Ti3V2Co3 (Immm)

Ti3V2Co3 was built from Ti3V2Mn3 (Immm) by replacing Mn by Co.

How was it computed?
r2SCAN: meta-GGA DFT (VASP), gave the structure
PBEsol: plane-wave DFT (VASP), relaxed for itself
MACE-MPA-0: machine-learned potential, relaxed for itself

Computing times, on virtual CPUs of a shared Intel Xeon server
Method | k-points | One run
r2SCAN (VASP) | 13×13×13 | 28 min on 16 CPUs
PBEsol (VASP) | 13×13×13 | 5.9 min on 16 CPUs
MACE-MPA-0 | n/a | under 1 s on 1 CPU
One run is the wall time to compute the 8-atom cell from scratch, at fixed geometry with those k-points, plus any analysis of its bands, orbitals and charges, which differs between methods.

r2SCAN tends to overstate a metal's moments. The density of states is a broadened average over interpolated bands, and can be 20% or more from the value at the Fermi level itself. The spins were started parallel, and another order may lie lower.

Where are the atoms?
The crystal is orthorhombic (Immm). Its primitive cell in fractional coordinates:
a, b, c = 2.965, 4.16, 9.01 Å; α, β, γ = 103.35°, 99.47°, 90°
Ti 0 0 0
Ti 0.1236 0.6236 0.2472
Ti 0.8764 0.3764 0.7528
V 0.755 0.755 0.5101
V 0.245 0.245 0.4899
Co 0.5 0.5 0
Co 0.3736 0.8736 0.7473
Co 0.6264 0.1264 0.2527

What is known of its stability?
At 0 K, MACE-MPA-0 finds no imaginary vibration in a supercell of 64 atoms.

What does the calculation predict?
Property | r2SCAN | PBEsol | MACE-MPA-0
Formation energy (eV/atom) | −0.296 | −0.296 | −0.291
Spin moment per atom (μB) | 0.31 | 0.25 | n/a
Volume per atom (Å³) | 13.32 | 12.74 | 13.32
Bulk modulus (GPa) | n/a | n/a | 181
Density of states at E_F (states/eV per atom) | 0.60 | 0.97 | n/a

It has no band gap in r2SCAN.